Relaxed structures: Zr2InN

The outermost plane of In on both faces of a (11-20) film of Zr2InN was replaced by Al, Ga or Bi. The film has 24 atoms in its cell. They relaxed, at the in-plane lattice that an earlier step gave it.

A (11-20) film of Zr2InN, about 10 Å thick (on the ordered crystal's own axes), relaxed in PBEsol:
24
Lattice="7.668 0 0 -1.3807 5.4641 0 0 0 21.1346" pbc="T T F"
In -0.69 2.732 6.452
Zr 2.305 1.429 6.573
Zr 3.982 4.035 6.573
N 3.834 0 6.655
In 0 0 7.936
Zr 4.835 1.237 8.121
N 3.144 2.732 8.094
Zr 1.452 4.227 8.121
Zr 2.191 1.524 9.721
Zr 4.096 3.94 9.721
N 3.834 0 9.771
In -0.69 2.732 9.797
In 0 0 11.338
Zr 4.786 1.208 11.414
N 3.144 2.732 11.364
Zr 1.501 4.256 11.414
N 3.834 0 13.04
Zr 2.143 1.495 13.014
Zr 4.145 3.969 13.014
In -0.69 2.732 13.198
N 3.144 2.732 14.48
Zr 4.673 1.303 14.561
Zr 1.615 4.161 14.561
In 0 0 14.682

A (11-20) film of Zr2InN, about 10 Å thick (on the ordered crystal's own axes), relaxed in r2SCAN:
24
Lattice="7.668 0 0 -1.3807 5.4641 0 0 0 21.1346" pbc="T T F"
In -0.69 2.732 6.365
Zr 2.301 1.432 6.505
Zr 3.986 4.032 6.505
N 3.834 0 6.61
In 0 0 7.885
Zr 4.845 1.235 8.084
N 3.144 2.732 8.056
Zr 1.443 4.229 8.084
Zr 2.187 1.52 9.709
Zr 4.1 3.944 9.709
N 3.834 0 9.763
In -0.69 2.732 9.777
In 0 0 11.358
Zr 4.791 1.212 11.426
N 3.144 2.732 11.372
Zr 1.496 4.252 11.426
N 3.834 0 13.078
Zr 2.133 1.497 13.051
Zr 4.154 3.967 13.051
In -0.69 2.732 13.249
N 3.144 2.732 14.525
Zr 4.677 1.3 14.629
Zr 1.61 4.164 14.629
In 0 0 14.77

A (11-20) film of Zr2InN, about 10 Å thick (on the ordered crystal's own axes), with Al for the outermost In, relaxed in PBEsol:
24
Lattice="7.668 0 0 -1.3807 5.4641 0 0 0 21.2319" pbc="T T F"
Zr 2.302 1.442 6.622
Zr 3.985 4.022 6.622
N 3.834 0 6.695
Al -0.69 2.732 6.774
In 0 0 7.94
N 3.144 2.732 8.149
Zr 4.843 1.233 8.162
Zr 1.444 4.231 8.162
N 3.834 0 9.824
Zr 2.193 1.521 9.768
Zr 4.095 3.943 9.768
In -0.69 2.732 9.851
In 0 0 11.381
N 3.144 2.732 11.408
Zr 4.785 1.211 11.464
Zr 1.502 4.254 11.464
N 3.834 0 13.083
Zr 2.135 1.499 13.069
Zr 4.152 3.965 13.069
In -0.69 2.732 13.292
Al 0 0 14.458
N 3.144 2.732 14.537
Zr 4.675 1.29 14.61
Zr 1.612 4.174 14.61

A (11-20) film of Zr2InN, about 10 Å thick (on the ordered crystal's own axes), with Al for the outermost In, relaxed in r2SCAN:
24
Lattice="7.668 0 0 -1.3807 5.4641 0 0 0 21.2319" pbc="T T F"
Zr 2.3 1.451 6.551
Zr 3.987 4.013 6.551
N 3.834 0 6.652
Al -0.69 2.732 6.729
In 0 0 7.876
Zr 4.853 1.23 8.125
N 3.144 2.732 8.116
Zr 1.435 4.234 8.125
N 3.834 0 9.819
Zr 2.188 1.516 9.757
In -0.69 2.732 9.828
Zr 4.099 3.948 9.757
In 0 0 11.403
N 3.144 2.732 11.413
Zr 4.79 1.216 11.475
Zr 1.498 4.248 11.475
N 3.834 0 13.116
Zr 2.125 1.502 13.107
Zr 4.162 3.962 13.107
In -0.69 2.732 13.356
Al 0 0 14.502
N 3.144 2.732 14.58
Zr 4.678 1.281 14.681
Zr 1.61 4.183 14.681

A (11-20) film of Zr2InN, about 10 Å thick (on the ordered crystal's own axes), with Ga for the outermost In, relaxed in PBEsol:
24
Lattice="7.668 0 0 -1.3807 5.4641 0 0 0 21.2319" pbc="T T F"
Zr 2.294 1.441 6.631
Zr 3.993 4.023 6.631
N 3.834 0 6.689
Ga -0.69 2.732 6.802
In 0 0 7.969
Zr 4.85 1.24 8.154
N 3.144 2.732 8.151
Zr 1.438 4.224 8.154
N 3.834 0 9.818
Zr 2.198 1.521 9.769
Zr 4.09 3.943 9.769
In -0.69 2.732 9.863
In 0 0 11.369
N 3.144 2.732 11.414
Zr 4.78 1.211 11.463
Zr 1.507 4.253 11.463
N 3.834 0 13.081
Zr 2.128 1.492 13.078
Zr 4.159 3.972 13.078
In -0.69 2.732 13.262
Ga 0 0 14.43
N 3.144 2.732 14.543
Zr 4.683 1.291 14.601
Zr 1.604 4.173 14.601

A (11-20) film of Zr2InN, about 10 Å thick (on the ordered crystal's own axes), with Ga for the outermost In, relaxed in r2SCAN:
24
Lattice="7.668 0 0 -1.3807 5.4641 0 0 0 21.2319" pbc="T T F"
N 3.834 0 6.642
Zr 2.291 1.451 6.56
Zr 3.996 4.013 6.56
Ga -0.69 2.732 6.75
In 0 0 7.912
Zr 4.86 1.237 8.115
N 3.144 2.732 8.118
Zr 1.427 4.228 8.115
N 3.834 0 9.812
Zr 2.194 1.516 9.757
In -0.69 2.732 9.843
Zr 4.094 3.948 9.757
In 0 0 11.389
N 3.144 2.732 11.42
Zr 4.784 1.216 11.475
Zr 1.503 4.248 11.475
N 3.834 0 13.114
Zr 2.117 1.496 13.117
Zr 4.17 3.969 13.117
In -0.69 2.732 13.32
Ga 0 0 14.482
N 3.144 2.732 14.59
Zr 4.686 1.281 14.672
Zr 1.601 4.183 14.672

A (11-20) film of Zr2InN, about 10 Å thick (on the ordered crystal's own axes), with Bi for the outermost In, relaxed in PBEsol:
24
Lattice="7.668 0 0 -1.3807 5.4641 0 0 0 21.2319" pbc="T T F"
Bi -0.69 2.732 6.294
Zr 2.278 1.443 6.628
Zr 4.009 4.021 6.628
N 3.834 0 6.662
In 0 0 8.102
Zr 4.82 1.249 8.155
N 3.144 2.732 8.159
Zr 1.467 4.215 8.155
N 3.834 0 9.782
Zr 2.194 1.516 9.79
In -0.69 2.732 9.833
Zr 4.093 3.948 9.79
In 0 0 11.399
Zr 4.784 1.216 11.442
Zr 1.504 4.248 11.442
N 3.144 2.732 11.45
N 3.834 0 13.073
Zr 2.157 1.483 13.077
In -0.69 2.732 13.13
Zr 4.13 3.981 13.077
Zr 4.7 1.289 14.604
N 3.144 2.732 14.57
Zr 1.588 4.175 14.604
Bi 0 0 14.938

A (11-20) film of Zr2InN, about 10 Å thick (on the ordered crystal's own axes), with Bi for the outermost In, relaxed in r2SCAN:
24
Lattice="7.668 0 0 -1.3807 5.4641 0 0 0 21.2319" pbc="T T F"
Bi -0.69 2.732 6.161
Zr 2.274 1.449 6.549
Zr 4.013 4.015 6.549
N 3.834 0 6.617
In 0 0 8.07
Zr 4.831 1.256 8.108
N 3.144 2.732 8.115
Zr 1.457 4.208 8.108
N 3.834 0 9.764
Zr 2.196 1.519 9.773
In -0.69 2.732 9.84
Zr 4.091 3.945 9.773
In 0 0 11.392
Zr 4.782 1.213 11.459
N 3.144 2.732 11.467
Zr 1.506 4.251 11.459
N 3.834 0 13.117
Zr 2.147 1.476 13.124
Zr 4.14 3.988 13.124
In -0.69 2.732 13.162
N 3.144 2.732 14.615
Zr 4.703 1.283 14.683
Zr 1.584 4.181 14.683
Bi 0 0 15.071
